PdS2Br6 (P-1)

This crystal was modelled from PdSe2Br6 (P-1) by replacing Se by S.

r2SCAN+D3(BJ): meta-GGA DFT (our DFT code), gave the structure
HSE06+D3: hybrid DFT (VASP), relaxed for itself
rVV10: plane-wave DFT (our DFT code), relaxed for itself

Computing times, on virtual CPUs of a shared AMD EPYC server
Method | k-points | One run
r2SCAN+D3(BJ) (our DFT code) | 6×4×3 | 92 s on 1 CPU
r2SCAN+D3(BJ) (VASP) | 6×4×3 | not given
rVV10 (our DFT code) | 6×4×3 | 63 s on 1 CPU
rSCAN (GPAW) | 6×4×3 | not given
SCAN+rVV10 (VASP) | 6×4×3 | not given
HSE06+D3 (VASP) | 3×2×2 | not given
HSEsol (our DFT code) | 4×3×2 | 88 s on 1 CPU
One run is the wall time to compute the 9-atom cell from scratch, at fixed geometry with those k-points, plus any analysis of its bands, orbitals and charges, which differs between methods. Semilocal runs correct the energies, forces and stresses of HSE06+D3 (VASP) and HSEsol (our DFT code) for a coarse k-mesh, and a single run's time leaves them out.

The formation energy's elemental references include the Br2 molecule and the S8 molecule. HSE06+D3 (VASP): In tests on layered crystals, this functional mostly had a layer's own lattice within 1%, but put the layers 2 to 3% too far apart. The HSE06+D3 k-mesh is coarse, which can put its gap about 0.1 eV off.

Property | r2SCAN+D3(BJ) | HSE06+D3 | rVV10
Band gap (eV) | 1.33 | 2.53 | 0.96
Formation energy (eV/atom) | −0.377 | n/a | −0.420
Volume per atom (Å³) | 28.68 | 30.55 | 28.73
Bulk modulus (GPa) | 14 | 9 | 18
Shear modulus (GPa) | 6 | 4 | 6
Highest TO phonon at Γ (cm⁻¹) | n/a | n/a | 353

In r2SCAN+D3(BJ) the gap is nearly direct; the valence edge is mainly Br p and Pd d; the conduction edge is mainly Br p and Pd d.

At 0 K, rVV10 finds no imaginary vibration at the zone centre, though the machine-learned potential SevenNet-0+D3(BJ) finds a vibration that is very soft or unstable.

data_PdS2Br6
_symmetry_space_group_name_H-M 'P-1'
_symmetry_Int_Tables_number 2
_cell_length_a 4.374
_cell_length_b 7.202
_cell_length_c 8.632
_cell_angle_alpha 104.16
_cell_angle_beta 99.94
_cell_angle_gamma 93.47
loop_
_atom_site_label
_atom_site_fract_x
_atom_site_fract_y
_atom_site_fract_z
S1 0.2955 0.2311 0.2158
Br1 0.0506 0.4917 0.2079
Br2 0.2463 0.1883 0.4546
Br3 0.3102 0.162 0.8481
Pd1 0 0 0

Pd has 2 Br at 2.47 and 2 S at 2.30 Å.